Relaxed structures: Sc2Se

In Sc2Se, one Se atom in 8 was replaced by S or Cl. All runs used one cell of 24 atoms, in which the atoms and the lattice relaxed.

Sc2Se (P63/mmc), relaxed in MS0 (VASP):
{"group": "P6_3/mmc", "cell": {"a": 3.626, "c": 12.292}, "sites": [["Sc", "4f", "1/3", "2/3", 0.6048], ["Se", "2b", 0, 0, 0.25]]}

Sc2Se (P63/mmc), relaxed in r2SCAN+SOC (our DFT code):
{"group": "P6_3/mmc", "cell": {"a": 3.593, "c": 12.28}, "sites": [["Sc", "4f", "1/3", "2/3", 0.1047], ["Se", "2b", 0, 0, 0.25]]}

Sc2Se (P63/mmc), relaxed in HSE12s (our DFT code):
{"group": "P6_3/mmc", "cell": {"a": 3.599, "c": 12.248}, "sites": [["Sc", "4f", "1/3", "2/3", 0.605], ["Se", "2b", 0, 0, 0.25]]}

Sc2Se (P63/mmc), relaxed in LDA (CP2K):
{"group": "P6_3/mmc", "cell": {"a": 3.496, "c": 12.064}, "sites": [["Sc", "4f", "1/3", "2/3", 0.604], ["Se", "2b", 0, 0, 0.25]]}

S substituting for Se in Sc2Se (P63/mmc), 1 in 8, relaxed in r2SCAN (our DFT code):
{"group": "P-6m2", "cell": {"a": 7.167, "c": 12.23}, "sites": [["S", "1a", 0, 0, 0], ["Sc", "2h", "1/3", "2/3", 0.3548], ["Sc", "2i", "2/3", "1/3", 0.1451], ["Sc", "6n", 0.1611, 0.3221, 0.1426], ["Sc", "6n", 0.332, 0.166, 0.3535], ["Se", "1b", 0, 0, 0.5], ["Se", "3j", 0.0011, 0.5005, 0], ["Se", "3k", 0.5001, 0.0001, 0.5]]}

S substituting for Se in Sc2Se (P63/mmc), 1 in 8, relaxed in PBEsol (our DFT code):
{"group": "P-6m2", "cell": {"a": 7.034, "c": 12.157}, "sites": [["S", "1a", 0, 0, 0], ["Sc", "2h", "1/3", "2/3", 0.3533], ["Sc", "2i", "2/3", "1/3", 0.1461], ["Sc", "6n", 0.1615, 0.323, 0.1427], ["Sc", "6n", 0.3323, 0.1662, 0.3533], ["Se", "1b", 0, 0, 0.5], ["Se", "3j", 0.0003, 0.5001, 0], ["Se", "3k", 0.0004, 0.5002, 0.5]]}

S substituting for Se in Sc2Se (P63/mmc), 1 in 8, relaxed in MS0 (VASP):
{"group": "P-6m2", "cell": {"a": 7.23, "c": 12.249}, "sites": [["S", "1a", 0, 0, 0], ["Sc", "2h", "1/3", "2/3", 0.356], ["Sc", "2i", "2/3", "1/3", 0.1445], ["Sc", "6n", 0.1593, 0.3185, 0.1435], ["Sc", "6n", 0.3314, 0.1657, 0.3534], ["Se", "1b", 0, 0, 0.5], ["Se", "3j", 0.0031, 0.5016, 0], ["Se", "3k", 0.5003, 0.0007, 0.5]]}

S substituting for Se in Sc2Se (P63/mmc), 1 in 8, relaxed in r2SCAN+SOC (our DFT code):
{"group": "P-6m2", "cell": {"a": 7.165, "c": 12.233}, "sites": [["S", "1a", 0, 0, 0], ["Sc", "2h", "1/3", "2/3", 0.3547], ["Sc", "2i", "2/3", "1/3", 0.1451], ["Sc", "6n", 0.1611, 0.3221, 0.1427], ["Sc", "6n", 0.3319, 0.1659, 0.3534], ["Se", "1b", 0, 0, 0.5], ["Se", "3j", 0.0011, 0.5005, 0], ["Se", "3k", 0.5001, 0.0002, 0.5]]}

S substituting for Se in Sc2Se (P63/mmc), 1 in 8, relaxed in HSE12s (our DFT code):
{"group": "P-6m2", "cell": {"a": 7.177, "c": 12.199}, "sites": [["S", "1a", 0, 0, 0], ["Sc", "2h", "1/3", "2/3", 0.3579], ["Sc", "2i", "2/3", "1/3", 0.1434], ["Sc", "6n", 0.1582, 0.3165, 0.1427], ["Sc", "6n", 0.3297, 0.1649, 0.3523], ["Se", "1b", 0, 0, 0.5], ["Se", "3j", 0.0037, 0.5019, 0], ["Se", "3k", 0.5009, 0.0019, 0.5]]}

S substituting for Se in Sc2Se (P63/mmc), 1 in 8, relaxed in HSE06 (our DFT code):
{"group": "P-6m2", "cell": {"a": 7.169, "c": 12.216}, "sites": [["S", "1a", 0, 0, 0], ["Sc", "2h", "1/3", "2/3", 0.3603], ["Sc", "2i", "2/3", "1/3", 0.1396], ["Sc", "6n", 0.1556, 0.3112, 0.1448], ["Sc", "6n", 0.3212, 0.1606, 0.3506], ["Se", "1b", 0, 0, 0.5], ["Se", "3j", 0.0069, 0.5034, 0], ["Se", "3k", 0.503, 0.0059, 0.5]]}

S substituting for Se in Sc2Se (P63/mmc), 1 in 8, relaxed in LDA (CP2K):
{"group": "P-6m2", "cell": {"a": 6.97, "c": 12.017}, "sites": [["S", "1a", 0, 0, 0], ["Sc", "2h", "1/3", "2/3", 0.353], ["Sc", "2i", "2/3", "1/3", 0.1463], ["Sc", "6n", 0.1616, 0.3231, 0.143], ["Sc", "6n", 0.3323, 0.1661, 0.3532], ["Se", "1b", 0, 0, 0.5], ["Se", "3j", 0.0003, 0.5001, 0], ["Se", "3k", 0.0004, 0.5002, 0.5]]}

Cl substituting for Se in Sc2Se (P63/mmc), 1 in 8, relaxed in r2SCAN (our DFT code):
{"group": "P-6m2", "cell": {"a": 7.136, "c": 12.309}, "sites": [["Cl", "1a", 0, 0, 0], ["Sc", "2h", "1/3", "2/3", 0.3544], ["Sc", "2i", "2/3", "1/3", 0.1455], ["Sc", "6n", 0.1688, 0.3376, 0.1484], ["Sc", "6n", 0.3323, 0.1662, 0.3542], ["Se", "1b", 0, 0, 0.5], ["Se", "3j", 0.5, 0.0001, 0], ["Se", "3k", 0.5004, 0.0008, 0.5]]}

Cl substituting for Se in Sc2Se (P63/mmc), 1 in 8, relaxed in PBEsol (our DFT code):
{"group": "P-6m2", "cell": {"a": 7.007, "c": 12.225}, "sites": [["Cl", "1a", 0, 0, 0], ["Sc", "2h", "1/3", "2/3", 0.3536], ["Sc", "2i", "2/3", "1/3", 0.1464], ["Sc", "6n", 0.168, 0.336, 0.1479], ["Sc", "6n", 0.3328, 0.1664, 0.3536], ["Se", "1b", 0, 0, 0.5], ["Se", "3j", 0.5001, 0.0002, 0], ["Se", "3k", 0.5002, 0.0004, 0.5]]}

Cl substituting for Se in Sc2Se (P63/mmc), 1 in 8, relaxed in MS0 (VASP):
{"group": "P-6m2", "cell": {"a": 7.195, "c": 12.346}, "sites": [["Cl", "1a", 0, 0, 0], ["Sc", "2h", "1/3", "2/3", 0.3547], ["Sc", "2i", "2/3", "1/3", 0.1453], ["Sc", "6n", 0.1687, 0.3374, 0.1488], ["Sc", "6n", 0.3323, 0.1661, 0.3543], ["Se", "1b", 0, 0, 0.5], ["Se", "3j", 0.0002, 0.5001, 0], ["Se", "3k", 0.5005, 0.0011, 0.5]]}

Cl substituting for Se in Sc2Se (P63/mmc), 1 in 8, relaxed in r2SCAN+SOC (our DFT code):
{"group": "P-6m2", "cell": {"a": 7.135, "c": 12.312}, "sites": [["Cl", "1a", 0, 0, 0], ["Sc", "2h", "1/3", "2/3", 0.3544], ["Sc", "2i", "2/3", "1/3", 0.1455], ["Sc", "6n", 0.1688, 0.3376, 0.1484], ["Sc", "6n", 0.3324, 0.1662, 0.3541], ["Se", "1b", 0, 0, 0.5], ["Se", "3j", 0.5, 0.0001, 0], ["Se", "3k", 0.5004, 0.0008, 0.5]]}

Cl substituting for Se in Sc2Se (P63/mmc), 1 in 8, relaxed in HSE12s (our DFT code):
{"group": "P-6m2", "cell": {"a": 7.144, "c": 12.288}, "sites": [["Cl", "1a", 0, 0, 0], ["Sc", "2h", "1/3", "2/3", 0.355], ["Sc", "2i", "2/3", "1/3", 0.1435], ["Sc", "6n", 0.169, 0.338, 0.149], ["Sc", "6n", 0.3295, 0.1647, 0.3546], ["Se", "1b", 0, 0, 0.5], ["Se", "3j", 0.0004, 0.5002, 0], ["Se", "3k", 0.5011, 0.0022, 0.5]]}

Cl substituting for Se in Sc2Se (P63/mmc), 1 in 8, relaxed in HSE06 (our DFT code):
{"group": "P-6m2", "cell": {"a": 7.143, "c": 12.283}, "sites": [["Cl", "1a", 0, 0, 0], ["Sc", "2h", "1/3", "2/3", 0.3546], ["Sc", "2i", "2/3", "1/3", 0.1421], ["Sc", "6n", 0.1694, 0.3389, 0.1499], ["Sc", "6n", 0.3271, 0.1635, 0.3547], ["Se", "1b", 0, 0, 0.5], ["Se", "3j", 0.0007, 0.5003, 0], ["Se", "3k", 0.5015, 0.003, 0.5]]}

Cl substituting for Se in Sc2Se (P63/mmc), 1 in 8, relaxed in LDA (CP2K):
{"group": "P-6m2", "cell": {"a": 6.944, "c": 12.077}, "sites": [["Cl", "1a", 0, 0, 0], ["Sc", "2h", "1/3", "2/3", 0.3533], ["Sc", "2i", "2/3", "1/3", 0.1466], ["Sc", "6n", 0.1675, 0.3351, 0.1477], ["Sc", "6n", 0.3328, 0.1664, 0.3533], ["Se", "1b", 0, 0, 0.5], ["Se", "3j", 0.5001, 0.0003, 0], ["Se", "3k", 0.5002, 0.0004, 0.5]]}
